Crystal record: Ta3V3Rh2 (R32)

The starting structure is a calculated one from the Open Quantum Materials Database.

Method
We optimised the atoms and lattice with plane-wave r2SCAN in our DFT code, keeping the symmetry. We then ran the hybrid HSE06 (our DFT code) and LDA+SOC (VASP) on the result. For comparison we relaxed it with PBEsol (our DFT code).

Computing times, on virtual CPUs of a shared AMD EPYC server
Method | k-points | One run
r2SCAN (our DFT code) | 8×8×8 | 72 s on 1 CPU
r2SCAN (GPAW) | 8×8×8 | not given
PBEsol (our DFT code) | 8×8×8 | 48 s on 1 CPU
LDA+SOC (VASP) | 8×8×8 | not given
mBEEF (VASP) | 8×8×8 | not given
TPSS (VASP) | 8×8×8 | not given
HSE06 (our DFT code) | 7×7×7 | 56 s on 6 CPUs
PBEsol+DMFT (w2dynamics) | 8×8×8 | not given
One run is the wall time to compute the 8-atom cell from scratch, at fixed geometry with those k-points, plus any analysis of its bands, orbitals and charges, which differs between methods. DMFT's k-points and times are for primitive cells, which can have fewer atoms, and one run covers its bands and all the iterations of its loop.

HSE06 tends to make a metal's bands too wide and its moments too large, so a GGA is often nearer to measurement. The density of states is a broadened average over interpolated bands, and can be 20% or more from the value at the Fermi level itself.

Properties
Formation energy (eV/atom): r2SCAN gives −0.340, PBEsol gives −0.312
Volume per atom (Å³): r2SCAN gives 15.21, PBEsol gives 14.95
Density of states at E_F (states/eV per atom): r2SCAN gives 0.62, HSE06 gives 0.38, PBEsol gives 0.72, LDA+SOC gives 0.78
Highest phonon at Γ (cm⁻¹): PBEsol gives 339

It has no band gap in r2SCAN. It has none in HSE06 either. Dynamical mean-field theory (PBEsol+DMFT in w2dynamics; U = 4.5 eV and J = 0.67 eV on Rh d; U = 4.9 eV and J = 0.64 eV on V d) describes the paramagnet at 600 K. Such results depend on U and J. The paramagnet is a Fermi liquid. It has a mass enhancement of 1.2 and no large unscreened d moment.

Stability
At 0 K, PBEsol finds no imaginary vibration at the zone centre.

Structure
{"space_group": "R32 (No. 155, hexagonal axes)", "abc_angstrom": [6.996, 6.996, 8.611], "angles": [90, 90, 120], "sites": [["V", "9e", 0, 0.7533, 0.5], ["Rh", "6c", 0, 0, 0.2515], ["Ta", "9d", 0, 0.2533, 0]]}